Relaxed structures: HfSnS4

In HfSnS4, every S atom was replaced by O, Se or Te. Each began in the structure of HfSnS4, and the atoms and the lattice relaxed within its symmetry.

HfSnO4 (Imma), unstable to distortion according to a learned potential, relaxed in PBEsol (VASP):
{"group": "Imma", "cell": {"a": 6.304, "b": 6.389, "c": 9.007}, "sites": [["Hf", "4b", 0, 0, 0.5], ["O", "8h", 0, 0.0354, 0.7336], ["O", "8i", 0.2124, 0.25, 0.5162], ["Sn", "4d", 0.25, 0.25, 0.75]]}

HfSnSe4 (Imma), relaxed in PBEsol (VASP):
{"group": "Imma", "cell": {"a": 7.389, "b": 7.641, "c": 10.929}, "sites": [["Hf", "4c", 0.25, 0.25, 0.25], ["Se", "8h", 0, 0.0011, 0.2452], ["Se", "8i", 0.2404, 0.25, 0.0038], ["Sn", "4b", 0, 0, 0.5]]}

HfSnSe4 (Imma), held on the lattice of HfSnS4, relaxed in PBEsol (VASP):
{"group": "Imma", "cell": {"a": 7.199, "b": 7.296, "c": 10.404}, "sites": [["Hf", "4c", 0.25, 0.25, 0.25], ["Se", "8h", 0, 0.0111, 0.7379], ["Se", "8i", 0.2304, 0.25, 0.5042], ["Sn", "4a", 0, 0, 0]]}
